Relaxed structures: Tl6WO12

In Tl6WO12, every W atom was replaced by Mo or Te. Each began in the structure of Tl6WO12, and the atoms and the lattice relaxed within its symmetry.

Tl6WO12 (R-3), relaxed in revPBE0:
{"group": "R-3", "cell": {"a": 9.763, "c": 9.427}, "sites": [["O", "18f", 0.0182, 0.2222, 0.396], ["O", "18f", 0.0206, 0.1727, 0.8862], ["Tl", "18f", 0.0407, 0.2548, 0.652], ["W", "3a", 0, 0, 0]]}

Tl6MoO12 (R-3), unstable to distortion according to a learned potential, relaxed in PBEsol:
{"group": "R-3", "cell": {"a": 9.759, "c": 9.37}, "sites": [["Mo", "3a", 0, 0, 0], ["O", "18f", 0.0208, 0.2227, 0.3977], ["O", "18f", 0.0249, 0.175, 0.886], ["Tl", "18f", 0.0422, 0.2564, 0.6515]]}

Tl6MoO12 (R-3), unstable to distortion according to a learned potential, relaxed in r2SCAN+rVV10:
{"group": "R-3", "cell": {"a": 9.724, "c": 9.358}, "sites": [["Mo", "3a", 0, 0, 0], ["O", "18f", 0.0207, 0.2225, 0.3972], ["O", "18f", 0.027, 0.1763, 0.886], ["Tl", "18f", 0.0423, 0.2563, 0.6517]]}

Tl6MoO12 (R-3), unstable to distortion according to a learned potential, relaxed in revPBE0:
{"group": "R-3", "cell": {"a": 9.748, "c": 9.429}, "sites": [["Mo", "3a", 0, 0, 0], ["O", "18f", 0.0183, 0.2223, 0.3961], ["O", "18f", 0.021, 0.1724, 0.8866], ["Tl", "18f", 0.0414, 0.2554, 0.6526]]}
